Tetragonal NiTa2O6 from first principles

The starting structure is Materials Project mp-32308.

VASP relaxed the atoms and the lattice in PBE+U, with PBE PAW potentials (O, Ni_pv, Ta_pv), a 520 eV cutoff, Gaussian smearing of 0.05 eV, U = 6.2 eV on Ni d and 5×5×3 k-points along the computed cell's own vectors. r2SCAN was run once at that geometry, with no U, from the same starting spins. The spins are collinear and spin–orbit coupling is left out, so no moment has an orbital part. An atom's moment is the part within a sphere round it, so the atoms' moments needn't add up to the cell's. In a test, such moments on V to Ni lay typically 0.2 to 0.4 μB from measured ordered moments. In a test, a search of spin orders like the one below ended with antiparallel spins for three in four known antiferromagnets, and with parallel ones for seven in eight ferromagnets.

Computing times, on virtual CPUs of a shared server
Method | k-points | Work | Runs | Total CPU time
PBE+U (VASP) | 5×5×3 | 1 cell of 18 atoms, relaxed | 3 | 13 min
r2SCAN (VASP) | 5×5×3 | 1 cell of 18 atoms, fixed geometry | 1 | 13 min
A total includes any relaxation, mostly from another method's geometry, and further runs for band edges, spin states, other properties or references, whose cells and meshes can differ.

The PBE+U formation energy is against the pure elements, each relaxed by the same method but with no U on Ni. It includes the fitted corrections of Wang et al. (2021) that the Materials Project uses: −0.687 eV for each O and −2.541 eV for each Ni. In a test on known compounds, such values lay typically 0.05 eV per atom from measured enthalpies, and over 0.18 in one case of ten. It doesn't show whether the crystal is stable against other compounds.

The crystal is tetragonal (P42/mnm). Its 18-atom cell in fractional coordinates:
a, b, c = 4.778, 4.778, 9.181 Å; α, β, γ = 90°, 90°, 90°
O 0.1895 0.8105 0.5
O 0.8105 0.1895 0.5
O 0.3105 0.3105 0
O 0.6895 0.6895 0
O 0.203 0.797 0.1752
O 0.797 0.203 0.1752
O 0.297 0.297 0.6752
O 0.703 0.703 0.6752
O 0.797 0.203 0.8248
O 0.203 0.797 0.8248
O 0.703 0.703 0.3248
O 0.297 0.297 0.3248
Ni 0.5 0.5 0.5
Ni 0 0 0
Ta 0.5 0.5 0.1687
Ta 0 0 0.6687
Ta 0.5 0.5 0.8313
Ta 0 0 0.3313

Spin moments in μB, in the same order of atoms:
PBE+U: 0.02 0.02 0.02 0.02 0.02 0.02 0.02 0.02 0.02 0.02 0.02 0.02 1.80 1.80 0.02 0.02 0.02 0.02
r2SCAN: 0.03 0.03 0.03 0.03 0.04 0.04 0.04 0.04 0.04 0.04 0.04 0.04 1.69 1.69 0.02 0.02 0.02 0.02

Property | Method and value
Net spin moment of the 18-atom cell | PBE+U gives 4.00 μB, r2SCAN gives 4.00 μB
Formation energy | PBE+U gives −2.908 eV/atom
Volume | PBE+U gives 11.65 Å³ per atom

In PBE+U the state given has parallel spins, and a gap at the computed k-points. Its spins started with sizes of 3 μB on Ni. The crystal was first relaxed from a start with parallel spins, and one other pattern of signs was then tried at that geometry. The first state is the one given. The other had antiparallel spins that cancel, and lay within 1 meV per atom of Ni of it, above or below. So small a difference leaves the true order open. The relaxation kept the symmetry of the atoms and their starting spins. Any distortions of under 0.02 Å were then averaged out.

The measured lattice constant a is 4.7219 Å (quoted by Law et al., 2014; one of 2 reports), while PBE+U gives 4.778 Å. The measured lattice constant c is 9.15 Å (quoted by Law et al., 2014; one of 2 reports), while PBE+U gives 9.181 Å. The measured ordered moment of Ni is 1.93 μB at 2 K (Law et al., 2014; it includes the orbital moment), while PBE+U gives 1.80 μB.